Relaxed structures: CuRh2O4

Hydrostatic pressure was applied to CuRh2O4. The atoms and the lattice relaxed at each pressure.

CuRh2O4 (Fd-3m), at 3 GPa, spin-polarized, relaxed in PBEsol (Quantum ESPRESSO):
{"group": "Fd-3m", "origin": 2, "cell": {"a": 8.434}, "sites": [["Cu", "8b", 0.125, 0.125, 0.625], ["O", "32e", 0.0104, 0.0104, 0.2396], ["Rh", "16c", 0, 0, 0]]}

CuRh2O4 (Fd-3m), at 6 GPa, spin-polarized, relaxed in PBEsol (Quantum ESPRESSO):
{"group": "Fd-3m", "origin": 2, "cell": {"a": 8.395}, "sites": [["Cu", "8b", 0.125, 0.125, 0.625], ["O", "32e", 0.0099, 0.0099, 0.2401], ["Rh", "16c", 0, 0, 0]]}

CuRh2O4 (Fd-3m), at 9 GPa, spin-polarized, relaxed in PBEsol (Quantum ESPRESSO):
{"group": "Fd-3m", "origin": 2, "cell": {"a": 8.358}, "sites": [["Cu", "8b", 0.125, 0.125, 0.625], ["O", "32e", 0.0095, 0.0095, 0.2405], ["Rh", "16c", 0, 0, 0]]}
